Relaxed structures from a DFT study of interstitial Mg in C (Fd-3m)

They can include metastable forms and reference structures, such as a clean host or a free molecule. Learned potentials proposed many of the starting structures, and made any amorphous part.

A periodic cell (C280Mg, charge +1, net moment 1 μB), relaxed in r2SCAN:
281
Lattice="0 -7.1195 10.6792 -7.1195 -10.6792 0 10.6792 0 -7.1195" pbc="T T T"
C 4.027 -10.233 -6.655
C 9.346 -1.35 -6.658
C 3.123 -9.344 -5.774
C 4.9 -7.562 -5.78
C 6.675 -5.784 -5.784
C 8.454 -4.009 -5.781
C 8.454 -0.453 -5.773
C 2.225 -10.235 -4.89
C 4.006 -8.454 -4.892
C 5.781 -6.675 -4.899
C 7.563 -4.897 -4.894
C 5.783 -3.113 -4.894
C 9.344 -3.122 -4.889
C 7.563 -1.34 -4.889
C 3.114 -11.127 -4.006
C 1.331 -9.346 -4.004
C 4.892 -9.35 -4.009
C 3.106 -7.565 -4.009
C 6.668 -7.572 -4.017
C 4.878 -5.784 -4.019
C 6.669 -4.007 -4.008
C 4.894 -2.224 -4.003
C 8.453 -2.23 -4.001
C 6.673 -0.447 -4.001
C 2.225 -12.014 -3.117
C 0.443 -10.235 -3.114
C 4.001 -10.237 -3.119
C 2.218 -8.456 -3.118
C 5.776 -8.464 -3.127
C 0.443 -6.674 -3.114
C 3.988 -6.678 -3.128
C 7.551 -6.688 -3.137
C 2.22 -4.893 -3.115
C 5.76 -4.9 -3.138
C 4.003 -3.113 -3.114
C 7.564 -3.121 -3.113
C 5.785 -1.338 -3.112
C 6.628 -5.792 -2.272
C 3.116 -12.9 -2.231
C -2.223 -11.126 -2.223
C 1.332 -11.125 -2.228
C 4.891 -11.128 -2.232
C -0.446 -9.345 -2.224
C 3.105 -9.349 -2.231
C 1.33 -7.566 -2.227
C 4.865 -7.576 -2.248
C -0.445 -5.784 -2.224
C 3.104 -5.787 -2.231
C 1.335 -4.006 -2.224
C 4.888 -4.009 -2.23
C 8.453 -4.017 -2.225
C 3.116 -2.225 -2.223
C 6.675 -2.23 -2.224
C 7.546 -8.499 -1.374
C 5.737 -6.694 -1.374
C 7.521 -4.925 -1.388
C 2.234 -13.784 -1.34
C 0.446 -12.013 -1.339
C 4.009 -12.009 -1.339
C -1.333 -10.236 -1.335
C 2.219 -10.236 -1.339
C 5.777 -10.247 -1.344
C -3.107 -8.452 -1.331
C 0.442 -8.455 -1.335
C 3.986 -8.465 -1.344
C -1.333 -6.674 -1.333
C 2.217 -6.677 -1.338
C 0.445 -4.896 -1.334
C 3.992 -4.899 -1.344
C 2.226 -3.118 -1.335
C 5.786 -3.122 -1.334
C 4.008 -1.338 -1.334
C 8.278 -5.96 -0.676
C 3.204 -14.595 -0.464
C 1.342 -12.893 -0.453
C 4.865 -9.372 -0.453
C 6.575 -7.662 -0.513
C 3.101 -7.571 -0.451
C 4.868 -5.796 -0.462
C 4.932 -12.868 -0.446
C -3.997 -11.127 -0.443
C -0.444 -11.125 -0.446
C 3.109 -11.126 -0.449
C -2.221 -9.345 -0.444
C 1.331 -9.346 -0.448
C -3.991 -7.559 -0.439
C -0.445 -7.565 -0.445
C -2.22 -5.784 -0.442
C 1.331 -5.787 -0.446
C -0.444 -4.008 -0.443
C 3.11 -4.009 -0.448
C 6.679 -4.022 -0.447
C 1.341 -2.231 -0.444
C 4.896 -2.23 -0.446
C 7.406 -6.831 0.281
C 0.458 -13.773 0.439
C 4.072 -13.728 0.44
C -1.334 -12.017 0.441
C 2.229 -12.004 0.446
C 5.805 -11.995 0.445
C -3.109 -10.237 0.445
C 0.444 -10.234 0.444
C 3.99 -10.245 0.442
C -1.333 -8.455 0.445
C 2.217 -8.458 0.443
C 5.735 -8.502 0.431
C -3.108 -6.673 0.448
C 0.443 -6.676 0.445
C 3.987 -6.683 0.439
C -1.333 -4.896 0.447
C 2.22 -4.897 0.444
C 5.749 -4.895 0.431
C 0.446 -3.119 0.446
C 3.998 -3.116 0.442
C 2.228 -1.337 0.445
C 2.506 -15.293 0.547
C -4.873 -8.452 0.461
Mg 8.479 -5.761 1.142
C -4.006 -12.907 1.332
C -0.444 -12.898 1.335
C 3.143 -12.864 1.342
C -5.776 -11.128 1.343
C -2.223 -11.13 1.33
C 1.334 -11.119 1.336
C 4.899 -11.117 1.336
C 6.658 -9.364 1.329
C -3.994 -9.347 1.34
C -0.445 -9.346 1.333
C 3.105 -9.348 1.334
C 8.434 -7.685 1.322
C -2.222 -7.566 1.335
C 1.331 -7.566 1.334
C 4.867 -7.584 1.328
C -0.445 -5.787 1.335
C 3.106 -5.788 1.333
C 6.551 -5.807 1.32
C 1.333 -4.008 1.336
C 4.88 -4.002 1.332
C -0.444 -2.235 1.343
C 1.405 -14.531 1.365
C 10.389 -5.712 1.366
C -1.345 -13.785 2.222
C -6.673 -12.018 2.227
C -3.117 -12.017 2.219
C 0.446 -12.004 2.23
C 4.018 -11.994 2.232
C -4.89 -10.239 2.226
C -1.336 -10.241 2.217
C 2.221 -10.23 2.228
C 5.781 -10.237 2.228
C -3.111 -8.461 2.221
C 0.444 -8.455 2.223
C 3.99 -8.461 2.226
C 7.549 -8.488 2.231
C -1.334 -6.678 2.224
C 2.219 -6.677 2.225
C 5.747 -6.692 2.229
C 0.443 -4.898 2.226
C 3.995 -4.896 2.224
C 2.223 -3.118 2.223
C 0.387 -15.499 2.316
C 4.079 -15.545 2.273
C 2.251 -13.721 2.271
C 9.421 -6.732 2.317
C -0.474 -14.651 3.149
C 3.133 -14.664 3.135
C -5.785 -12.909 3.114
C -2.229 -12.901 3.112
C 1.341 -12.867 3.143
C 4.904 -12.894 3.12
C -4.005 -11.134 3.11
C -0.446 -11.121 3.115
C 3.117 -11.111 3.121
C 6.676 -11.124 3.118
C -2.224 -9.36 3.101
C 8.454 -9.359 3.124
C 1.331 -9.341 3.117
C 4.891 -9.342 3.115
C -0.447 -7.569 3.111
C 3.107 -7.565 3.118
C 6.669 -7.568 3.113
C -2.229 -5.79 3.11
C 1.332 -5.786 3.116
C 4.878 -5.786 3.121
C -0.446 -4.01 3.117
C 3.112 -4.005 3.113
C 1.336 -16.461 3.193
C -1.35 -15.573 4.019
C 2.238 -15.559 4.03
C -3.115 -13.795 4.002
C 0.446 -13.772 4.023
C 4.014 -13.782 4.017
C -4.895 -12.02 4.001
C -1.335 -12.014 4.002
C 2.225 -11.991 4.021
C 5.788 -12.01 4.009
C -3.117 -10.25 3.991
C 0.444 -10.231 4.008
C 4.004 -10.227 4.009
C 7.565 -10.24 4.011
C -1.34 -8.477 3.982
C 2.22 -8.452 4.009
C 5.781 -8.455 4.007
C 0.44 -6.674 4.007
C 3.997 -6.675 4.009
C 7.555 -6.683 4.026
C -1.338 -4.9 4.004
C 2.226 -4.894 4.003
C 0.446 -3.117 4.003
C -2.232 -7.608 4.849
C -0.453 -16.463 4.906
C -2.231 -14.682 4.902
C 1.333 -14.673 4.906
C -4 -12.905 4.891
C -0.447 -12.895 4.904
C 3.112 -12.894 4.9
C -2.225 -11.13 4.888
C 1.335 -11.111 4.906
C 4.893 -11.12 4.896
C -4.015 -9.37 4.872
C -0.448 -9.345 4.892
C 3.113 -9.338 4.899
C 6.673 -9.345 4.896
C 1.331 -7.56 4.898
C 4.892 -7.563 4.897
C -0.455 -5.784 4.896
C 3.114 -5.783 4.896
C 1.343 -4.003 4.89
C -1.364 -6.716 5.733
C -3.115 -15.572 5.789
C 0.442 -15.572 5.79
C -4.884 -13.787 5.783
C -1.335 -13.792 5.789
C 2.221 -13.788 5.789
C -3.111 -12.016 5.781
C 0.444 -12.007 5.791
C 3.998 -12.009 5.782
C -1.335 -10.243 5.777
C 2.223 -10.224 5.792
C 4.004 -8.452 5.788
C 0.441 -8.449 5.788
C 2.228 -6.67 5.785
C 5.781 -6.676 5.791
C 0.458 -4.884 5.781
C -2.225 -16.463 6.678
C -3.996 -14.677 6.676
C -0.447 -14.682 6.678
C -2.222 -12.902 6.676
C 1.331 -12.9 6.677
C -3.997 -11.121 6.67
C -0.445 -11.123 6.677
C 3.111 -11.12 6.676
C -2.23 -9.363 6.658
C 1.333 -9.337 6.68
C -0.459 -7.555 6.675
C 3.117 -7.561 6.677
C 1.35 -5.773 6.67
C -3.111 -17.353 7.568
C -4.878 -15.563 7.568
C -1.334 -15.573 7.567
C -3.107 -13.789 7.567
C -1.333 -12.014 7.566
C -3.114 -10.24 7.559
C 0.448 -10.236 7.566
C -1.33 -8.485 7.553
C 2.228 -8.451 7.568
C 0.47 -6.658 7.562
C -3.995 -16.46 8.458
C -5.742 -14.652 8.463
C -2.22 -14.682 8.456
C -3.989 -12.892 8.457
C -2.222 -11.125 8.455
C -0.438 -9.355 8.456
C 1.346 -7.56 8.458
C -3.107 -12.011 9.348
C -1.332 -10.24 9.347
C 0.459 -8.463 9.345
C -4.88 -17.351 9.352
C -4.871 -13.777 9.352
C -5.747 -16.456 10.263
C -0.411 -7.592 10.271

A periodic cell (C128Mg, charge -2), relaxed in r2SCAN with forces of up to 0.26 eV/Å left:
129
Lattice="7.1195 -7.1195 0 7.1195 0 7.1195 0 -7.1195 7.1195" pbc="T T T"
C 6.662 -5.783 1.314
C 4.889 -4.003 1.322
C 3.094 -2.235 1.327
C 1.306 -0.453 1.303
C 7.501 -8.479 2.16
C 5.747 -6.683 2.188
C 3.989 -4.878 2.235
C 2.2 -3.128 2.213
C 6.606 -7.55 3.049
C 1.268 -2.26 3.025
C 4.885 -5.791 3.099
C 8.426 -5.778 3.092
C 3.113 -4.018 3.098
C 6.671 -4.013 3.095
C 4.894 -2.249 3.088
C 3.032 -0.454 3.079
C 9.064 -8.365 3.741
C 7.463 -6.643 3.928
C 7.54 -10.255 3.977
C 5.745 -8.462 3.971
C 3.991 -6.684 3.991
C 2.217 -4.903 3.994
C 5.793 -4.926 3.992
C 4.056 -3.212 3.953
C 8.168 -7.659 4.583
C 6.626 -9.374 4.866
C 4.877 -7.575 4.878
C 3.109 -5.798 4.884
C 6.66 -5.787 4.873
C 4.934 -4.07 4.863
C 1.34 -4.012 4.874
C 8.441 -4.017 4.89
C 6.679 -2.249 4.883
C 4.909 -0.524 4.881
C 10.22 -5.768 4.954
C 3.4 -2.505 4.962
Mg 9.621 -8.169 5.486
C 7.491 -8.462 5.691
C 4.242 -1.61 5.669
C 7.556 -12.019 5.767
C 9.408 -10.298 5.767
C 5.76 -10.248 5.762
C 3.987 -8.462 5.77
C 2.213 -6.683 5.772
C 5.771 -6.682 5.765
C 4.01 -4.926 5.773
C 7.548 -4.903 5.785
C 5.822 -3.174 5.791
C 9.427 -6.429 6.038
C 8.46 -9.335 6.641
C 6.663 -7.566 6.642
C 6.673 -11.119 6.653
C 4.883 -9.349 6.659
C 3.099 -7.576 6.663
C 1.323 -5.793 6.659
C 4.886 -5.807 6.665
C 12.016 -5.783 6.678
C 8.416 -5.714 6.718
C 3.117 -4.045 6.684
C 6.683 -4.036 6.663
C 10.223 -3.995 6.679
C 4.958 -2.287 6.689
C 8.44 -2.234 6.663
C 6.657 -0.461 6.662
C 10.14 -7.278 6.94
C 7.543 -13.801 7.541
C 5.785 -12.007 7.545
C 7.571 -10.219 7.529
C 5.774 -8.456 7.545
C 9.339 -12.03 7.555
C 3.991 -10.23 7.555
C 11.125 -10.25 7.564
C 2.205 -8.463 7.551
C 12.889 -8.472 7.556
C 9.335 -8.385 7.609
C 3.987 -6.688 7.556
C 7.536 -6.668 7.558
C 11.149 -6.618 7.641
C 5.769 -4.912 7.561
C 9.313 -4.85 7.603
C 7.548 -3.127 7.555
C 8.451 -11.12 8.428
C 6.673 -9.343 8.431
C 10.229 -9.334 8.44
C 12.005 -7.562 8.444
C 3.092 -5.793 8.44
C 6.64 -2.235 8.421
C 4.871 -7.581 8.451
C 8.421 -7.556 8.473
C 6.646 -5.8 8.457
C 10.24 -5.74 8.499
C 4.873 -4.028 8.458
C 8.441 -3.993 8.467
C 9.319 -13.785 9.308
C 7.557 -12.006 9.317
C 11.099 -12.039 9.349
C 12.88 -10.251 9.331
C 5.785 -10.236 9.317
C 9.334 -10.235 9.328
C 3.967 -8.471 9.342
C 7.547 -8.453 9.336
C 11.111 -8.457 9.331
C 5.755 -6.695 9.348
C 7.541 -4.904 9.343
C 9.328 -6.663 9.357
C 10.212 -11.14 10.231
C 11.987 -9.358 10.217
C 8.444 -9.35 10.222
C 6.667 -7.584 10.221
C 10.221 -7.567 10.226
C 8.439 -5.789 10.237
C 6.646 -4.029 10.23
C 4.852 -5.824 10.251
C 9.322 -12.032 11.133
C 12.873 -12.04 11.123
C 7.561 -10.247 11.111
C 11.103 -10.247 11.116
C 5.795 -8.473 11.094
C 9.33 -8.46 11.114
C 7.545 -6.686 11.117
C 11.066 -13.847 11.158
C 12.001 -11.131 12.011
C 10.216 -9.353 12.004
C 8.44 -7.574 12.006
C 6.653 -5.803 12.011
C 12.878 -13.823 12.9
C 11.127 -12 12.902
C 9.329 -10.242 12.898
C 7.552 -8.469 12.891

A periodic cell (C128Mg, charge -1, net moment 1 μB), relaxed in r2SCAN with forces of up to 0.26 eV/Å left:
129
Lattice="7.1195 -7.1195 0 7.1195 0 7.1195 0 -7.1195 7.1195" pbc="T T T"
C 6.664 -5.784 1.304
C 4.886 -4.001 1.305
C 3.088 -2.245 1.304
C 1.276 -0.485 1.32
C 7.538 -8.468 2.194
C 5.777 -6.669 2.196
C 3.997 -4.891 2.196
C 2.211 -3.122 2.199
C 6.67 -7.56 3.087
C 4.891 -5.778 3.082
C 8.451 -5.788 3.081
C 3.109 -4.004 3.089
C 6.672 -4 3.075
C 1.327 -2.226 3.092
C 4.88 -2.229 3.089
C 3.096 -0.445 3.094
C 7.568 -10.232 3.988
C 9.341 -8.46 3.987
C 5.777 -8.427 3.995
C 4.001 -6.666 3.978
C 7.576 -6.668 3.956
C 2.221 -4.894 3.983
C 5.787 -4.888 3.96
C 4.002 -3.109 3.973
C 6.71 -5.788 4.82
C 4.894 -3.982 4.843
C 8.465 -3.998 4.845
C 6.672 -9.338 4.874
C 4.895 -7.556 4.865
C 8.454 -7.565 4.865
C 3.119 -5.785 4.871
C 10.226 -5.771 4.866
C 1.339 -4.006 4.879
C 3.115 -2.231 4.877
C 6.66 -2.208 4.853
C 4.882 -0.435 4.864
C 3.985 -8.457 5.744
C 2.198 -6.685 5.737
C 5.821 -6.679 5.689
C 4.045 -4.885 5.734
C 7.605 -4.875 5.707
C 5.786 -3.097 5.744
C 7.55 -12.016 5.754
C 5.777 -10.225 5.769
C 9.357 -10.249 5.779
C 7.565 -8.46 5.761
C 11.119 -8.454 5.762
C 9.346 -6.671 5.75
C 5.083 -5.699 6.434
C 6.67 -11.121 6.65
C 4.88 -9.341 6.643
C 3.037 -7.654 6.591
C 6.673 -7.564 6.634
C 10.23 -7.562 6.647
C 1.3 -5.786 6.622
C 8.469 -5.779 6.628
C 12.005 -5.778 6.648
C 6.747 -3.965 6.583
C 10.225 -4.001 6.644
C 8.424 -2.242 6.642
C 6.653 -0.443 6.643
C 8.458 -9.35 6.654
C 3.14 -4.034 6.682
C 4.89 -2.225 6.66
C 6.006 -4.925 7.302
C 7.536 -13.801 7.531
C 9.306 -12.072 7.524
C 5.775 -12.01 7.537
C 3.99 -10.236 7.535
C 7.563 -10.238 7.542
C 2.161 -8.506 7.519
C 5.761 -8.455 7.525
C 12.893 -8.451 7.541
C 9.334 -8.446 7.544
C 7.588 -6.687 7.52
C 11.116 -6.67 7.537
C 9.34 -4.891 7.532
C 7.559 -3.105 7.525
C 11.108 -10.2 7.589
C 3.701 -6.938 7.583
Mg 4.644 -5.579 8.234
C 2.86 -6.034 8.299
C 8.457 -11.139 8.429
C 6.663 -9.339 8.42
C 10.209 -9.316 8.436
C 4.823 -7.636 8.424
C 8.454 -7.562 8.418
C 12.006 -7.556 8.43
C 6.733 -5.776 8.366
C 10.228 -5.779 8.425
C 8.447 -3.998 8.42
C 6.673 -2.214 8.433
C 11.931 -10.883 8.646
C 9.268 -13.843 9.331
C 7.56 -12.016 9.313
C 5.776 -10.231 9.312
C 9.323 -10.22 9.327
C 3.978 -8.486 9.335
C 7.549 -8.443 9.308
C 11.114 -8.431 9.329
C 5.778 -6.675 9.324
C 9.335 -6.667 9.314
C 7.561 -4.881 9.305
C 12.926 -10.151 9.359
C 11.206 -11.713 9.587
C 8.437 -9.328 10.199
C 12.019 -9.289 10.25
C 6.656 -7.551 10.194
C 10.227 -7.547 10.209
C 8.446 -5.775 10.202
C 6.679 -3.984 10.213
C 10.192 -11.05 10.287
C 4.889 -5.702 10.286
C 11.107 -13.771 11.098
C 9.333 -11.999 11.095
C 12.921 -11.993 11.135
C 7.554 -10.222 11.086
C 11.097 -10.175 11.148
C 5.767 -8.443 11.087
C 9.329 -8.44 11.092
C 7.546 -6.662 11.088
C 12.008 -11.098 12.008
C 10.227 -9.317 12.002
C 8.432 -7.555 11.969
C 6.674 -5.77 11.995
C 12.891 -13.785 12.874
C 11.117 -12.003 12.88
C 9.333 -10.227 12.871
C 7.544 -8.449 12.868

A periodic cell (C128Mg, charge -1, net moment 1 μB), relaxed in r2SCAN with forces of up to 0.21 eV/Å left:
129
Lattice="7.1195 -7.1195 0 7.1195 0 7.1195 0 -7.1195 7.1195" pbc="T T T"
C 4.92 -4.025 1.336
C 3.117 -2.266 1.301
C 1.328 -0.448 1.321
C 6.701 -5.788 1.359
C 7.558 -8.471 2.22
C 5.803 -6.678 2.249
C 4.014 -4.913 2.23
C 2.218 -3.144 2.216
C 2.967 -0.555 2.947
C 5.004 -2.346 3.014
C 6.691 -7.575 3.127
C 4.911 -5.792 3.13
C 8.483 -5.802 3.131
C 3.117 -4.057 3.096
C 6.713 -4.035 3.118
C 1.291 -2.264 3.096
C 7.558 -10.257 4.01
C 5.797 -8.46 4.016
C 9.264 -8.527 3.953
C 4.018 -6.683 4.018
C 7.583 -6.686 4.018
C 2.224 -4.924 4.01
C 5.805 -4.909 4.015
C 3.987 -3.224 3.977
Mg 4.143 -1.222 4.138
C 2.968 -2.413 4.806
C 6.69 -9.348 4.904
C 4.911 -7.571 4.907
C 8.472 -7.58 4.899
C 3.127 -5.799 4.906
C 6.692 -5.794 4.906
C 1.328 -4.038 4.911
C 4.905 -4.024 4.903
C 8.476 -4.019 4.901
C 6.713 -2.257 4.872
C 10.232 -5.719 4.956
C 11.971 -7.203 5.279
C 7.588 -12.019 5.797
C 9.329 -10.277 5.784
C 5.806 -10.23 5.799
C 4.019 -8.461 5.795
C 7.585 -8.462 5.794
C 2.238 -6.686 5.795
C 5.8 -6.683 5.797
C 9.354 -6.673 5.807
C 4.017 -4.906 5.797
C 7.573 -4.899 5.797
C 5.784 -3.097 5.781
C 11.264 -8.214 6.037
C 6.701 -11.121 6.691
C 8.482 -9.351 6.68
C 4.913 -9.349 6.685
C 3.127 -7.576 6.681
C 6.692 -7.574 6.684
C 1.361 -5.789 6.69
C 4.906 -5.793 6.686
C 8.457 -5.793 6.69
C 3.132 -4.007 6.682
C 6.674 -4.004 6.678
C 10.247 -3.99 6.702
C 4.932 -2.172 6.714
C 8.455 -2.232 6.671
C 6.72 -0.431 6.706
C 10.232 -7.524 6.76
C 12.057 -5.72 6.76
C 7.587 -13.8 7.581
C 5.811 -11.991 7.607
C 9.373 -12.02 7.58
C 4.017 -10.249 7.566
C 7.596 -10.237 7.567
C 11.141 -10.221 7.568
C 2.223 -8.47 7.556
C 5.803 -8.462 7.57
C 9.359 -8.45 7.582
C 12.943 -8.449 7.601
C 4.017 -6.683 7.572
C 7.572 -6.685 7.582
C 11.134 -6.635 7.632
C 5.79 -4.9 7.577
C 9.35 -4.9 7.577
C 7.565 -3.122 7.57
C 6.711 -9.358 8.445
C 8.485 -11.131 8.467
C 10.254 -9.345 8.467
C 4.903 -7.575 8.457
C 8.478 -7.579 8.461
C 12.036 -7.557 8.487
C 3.135 -5.798 8.473
C 6.672 -5.8 8.474
C 10.247 -5.777 8.486
C 4.903 -4.011 8.468
C 8.453 -4.025 8.456
C 6.684 -2.229 8.468
C 9.33 -13.815 9.321
C 5.828 -10.298 9.3
C 3.985 -8.504 9.253
C 7.606 -8.457 9.333
C 7.599 -12.034 9.362
C 11.141 -12.029 9.38
C 9.372 -10.241 9.358
C 12.914 -10.243 9.358
C 11.141 -8.456 9.362
C 5.784 -6.697 9.383
C 9.355 -6.683 9.359
C 7.564 -4.91 9.358
C 8.483 -9.357 10.242
C 12.028 -9.351 10.248
C 6.711 -7.608 10.223
C 10.248 -7.573 10.249
C 8.456 -5.808 10.247
C 10.253 -11.132 10.256
C 4.933 -5.765 10.308
C 6.686 -4.011 10.254
C 5.961 -8.613 10.988
C 7.606 -10.267 11.141
C 11.141 -10.237 11.143
C 9.361 -8.463 11.137
C 7.571 -6.695 11.139
C 9.357 -12.017 11.15
C 12.941 -11.997 11.152
C 11.263 -13.561 11.385
C 12.034 -11.112 12.044
C 10.249 -9.351 12.028
C 8.467 -7.575 12.023
C 6.721 -5.773 12.047
C 9.353 -10.24 12.916
C 7.571 -8.457 12.904
C 13.019 -13.694 13.024
C 11.132 -11.968 12.965

A periodic cell (C128Mg, charge +1, net moment 1 μB), relaxed in r2SCAN with forces of up to 0.13 eV/Å left:
129
Lattice="7.1195 -7.1195 0 7.1195 0 7.1195 0 -7.1195 7.1195" pbc="T T T"
C 6.68 -5.793 1.347
C 4.895 -4.007 1.34
C 3.121 -2.222 1.332
C 1.337 -0.442 1.331
C 7.568 -8.451 2.224
C 5.781 -6.68 2.236
C 4.004 -4.898 2.229
C 2.233 -3.111 2.22
C 6.678 -7.563 3.117
C 4.895 -5.787 3.12
C 8.447 -5.786 3.109
C 3.124 -4.003 3.112
C 6.672 -4.007 3.116
C 1.349 -2.21 3.109
C 4.896 -2.232 3.115
C 3.088 -0.472 3.085
C 7.594 -10.199 3.991
C 9.338 -8.461 4.006
C 5.785 -8.447 4.003
C 4.001 -6.675 4.006
C 7.56 -6.674 4.005
C 2.238 -4.887 3.996
C 5.782 -4.897 4.006
C 4.004 -3.121 4.006
C 6.687 -9.326 4.888
C 4.895 -7.561 4.893
C 8.447 -7.568 4.894
C 3.117 -5.782 4.891
C 6.674 -5.785 4.894
C 10.156 -5.786 4.895
C 1.369 -3.973 4.891
C 4.895 -4.01 4.896
C 8.447 -4 4.895
C 3.101 -2.247 4.9
C 6.68 -2.237 4.902
C 4.869 -0.597 4.966
C 7.606 -11.978 5.756
C 5.793 -10.202 5.787
C 9.346 -10.23 5.782
C 7.563 -8.452 5.785
C 11.081 -8.519 5.809
C 4 -8.447 5.782
C 2.221 -6.671 5.779
C 5.782 -6.674 5.782
C 9.321 -6.688 5.796
C 4.002 -4.897 5.783
C 7.56 -4.896 5.783
C 5.782 -3.127 5.789
C 12.796 -6.953 6.063
C 6.67 -11.134 6.662
C 4.895 -9.332 6.675
C 8.448 -9.349 6.675
C 3.114 -7.56 6.669
C 6.674 -7.563 6.672
C 10.216 -7.582 6.691
C 1.33 -5.785 6.661
C 4.895 -5.784 6.669
C 8.448 -5.785 6.677
C 3.111 -4.01 6.672
C 6.677 -4.007 6.672
C 10.209 -3.977 6.699
C 4.89 -2.259 6.696
C 8.457 -2.222 6.671
C 11.99 -5.857 6.825
C 6.695 -0.523 6.752
C 7.565 -13.801 7.571
C 5.788 -12.03 7.588
C 9.333 -12.018 7.555
C 4.007 -10.226 7.57
C 7.553 -10.24 7.563
C 11.115 -10.248 7.569
C 2.227 -8.451 7.56
C 5.782 -8.454 7.561
C 9.326 -8.464 7.573
C 12.91 -8.505 7.614
C 4 -6.673 7.556
C 7.563 -6.676 7.56
C 11.082 -6.7 7.628
C 5.785 -4.895 7.555
C 9.338 -4.897 7.57
C 7.568 -3.116 7.559
C 4.895 -7.567 8.44
C 3.105 -5.783 8.438
C 6.686 -5.779 8.435
C 4.898 -3.999 8.441
C 8.469 -4 8.439
C 8.448 -11.129 8.451
C 10.228 -9.35 8.459
C 6.67 -9.345 8.455
C 8.447 -7.566 8.458
C 12.01 -7.588 8.488
C 10.221 -5.791 8.475
C 6.68 -2.233 8.462
C 9.333 -13.794 9.331
C 7.559 -12.017 9.346
C 11.113 -12.003 9.313
C 5.781 -10.237 9.345
C 9.333 -10.235 9.343
C 12.912 -10.21 9.318
C 4.007 -8.462 9.335
C 7.553 -8.454 9.349
C 5.792 -6.679 9.31
C 9.347 -6.675 9.339
C 7.593 -4.882 9.308
C 11.115 -8.46 9.356
C 4.906 -5.765 10.112
C 6.736 -3.92 10.149
C 10.231 -11.122 10.23
C 8.448 -9.343 10.238
C 12.017 -9.332 10.227
C 6.67 -7.552 10.242
C 10.23 -7.564 10.239
C 8.488 -5.783 10.201
C 13.059 -11.865 10.975
C 11.035 -13.865 11.063
C 9.321 -12.007 11.115
C 7.559 -10.237 11.126
C 11.113 -10.205 11.111
C 5.787 -8.479 11.138
C 9.332 -8.447 11.127
C 7.605 -6.647 11.087
C 6.9 -5.612 11.841
Mg 12.2 -12.932 12.039
C 12.026 -11.004 11.994
C 10.225 -9.33 12.011
C 8.449 -7.552 12.014
C 9.333 -10.223 12.903
C 7.565 -8.462 12.91
C 11.036 -11.955 12.973

A periodic cell (C128Mg, charge +2), relaxed in HSE06:
129
Lattice="7.1195 -7.1195 0 7.1195 0 7.1195 0 -7.1195 7.1195" pbc="T T T"
C 6.684 -5.787 1.349
C 4.895 -3.999 1.348
C 3.116 -2.225 1.334
C 1.338 -0.447 1.335
C 7.564 -8.453 2.226
C 5.785 -6.675 2.232
C 4.004 -4.895 2.231
C 2.227 -3.117 2.226
C 6.675 -7.563 3.116
C 4.896 -5.785 3.118
C 8.442 -5.786 3.107
C 3.119 -4.007 3.116
C 6.674 -4.007 3.116
C 1.338 -2.225 3.113
C 4.895 -2.239 3.108
C 3.07 -0.493 3.067
C 7.581 -10.218 4.002
C 9.329 -8.471 4.003
C 5.785 -8.447 4.003
C 4.006 -6.674 4.005
C 7.557 -6.675 4.004
C 2.232 -4.895 4.004
C 5.784 -4.896 4.005
C 4.004 -3.122 4.004
C 6.684 -9.33 4.892
C 4.896 -7.561 4.894
C 8.442 -7.572 4.893
C 3.121 -5.785 4.894
C 6.672 -5.785 4.894
C 10.11 -5.785 4.894
C 1.351 -3.998 4.893
C 4.896 -4.009 4.894
C 8.442 -3.998 4.895
C 3.109 -2.24 4.894
C 6.684 -2.239 4.896
C 4.896 -0.572 4.898
C 7.599 -12.004 5.794
C 5.795 -10.2 5.793
C 9.345 -10.236 5.785
C 7.563 -8.453 5.785
C 11.113 -8.489 5.796
C 4.005 -8.448 5.784
C 2.232 -6.675 5.784
C 5.784 -6.674 5.783
C 9.31 -6.686 5.795
C 4.006 -4.896 5.783
C 7.557 -4.895 5.784
C 5.785 -3.123 5.784
C 6.677 -11.124 6.674
C 4.896 -9.331 6.68
C 8.455 -9.345 6.673
C 3.119 -7.563 6.672
C 6.674 -7.563 6.672
C 10.234 -7.567 6.676
C 1.351 -5.786 6.681
C 4.896 -5.785 6.67
C 8.442 -5.784 6.681
C 3.118 -4.007 6.672
C 6.675 -4.006 6.672
C 10.19 -3.958 6.721
C 4.898 -2.24 6.681
C 8.457 -2.225 6.675
C 6.725 -0.494 6.723
C 12.016 -5.79 6.8
C 7.581 -13.796 7.58
C 5.795 -12.005 7.598
C 9.345 -12.013 7.562
C 4.004 -10.219 7.579
C 7.565 -10.233 7.565
C 11.122 -10.236 7.562
C 2.227 -8.453 7.562
C 5.785 -8.454 7.562
C 9.342 -8.457 7.565
C 12.905 -8.472 7.581
C 4.004 -6.675 7.556
C 7.563 -6.676 7.562
C 11.113 -6.687 7.598
C 5.785 -4.895 7.556
C 9.329 -4.895 7.58
C 7.564 -3.117 7.562
C 4.895 -7.572 8.44
C 3.11 -5.785 8.439
C 6.684 -5.783 8.439
C 4.898 -3.997 8.438
C 8.455 -11.125 8.454
C 6.675 -9.345 8.454
C 10.236 -9.345 8.454
C 8.455 -7.564 8.454
C 12.017 -7.573 8.469
C 10.229 -5.785 8.468
C 8.457 -4.003 8.453
C 6.679 -2.225 8.454
C 9.329 -13.795 9.328
C 7.563 -12.013 9.345
C 11.113 -12.003 9.309
C 5.785 -10.236 9.345
C 9.341 -10.233 9.342
C 12.905 -10.218 9.327
C 4.003 -8.47 9.328
C 7.565 -8.456 9.343
C 11.122 -8.453 9.345
C 5.794 -6.684 9.309
C 9.345 -6.676 9.345
C 7.581 -4.893 9.327
C 4.896 -5.781 10.106
C 10.234 -11.123 10.232
C 8.455 -9.344 10.234
C 12.017 -9.33 10.226
C 6.676 -7.565 10.233
C 10.238 -7.563 10.235
C 8.471 -5.784 10.226
C 6.725 -3.956 10.185
C 11.018 -13.896 11.021
C 13.009 -11.906 11.016
C 9.31 -12.004 11.113
C 7.563 -10.236 11.123
C 11.113 -10.2 11.112
C 5.794 -8.489 11.114
C 9.345 -8.454 11.122
C 7.599 -6.685 11.113
Mg 12.019 -12.905 12.012
C 12.016 -10.999 12.009
C 10.229 -9.33 12.014
C 8.471 -7.572 12.015
C 6.803 -5.784 12.014
C 9.329 -10.219 12.904
C 7.581 -8.471 12.905
C 13.008 -13.902 13.013
C 11.019 -11.914 13.005
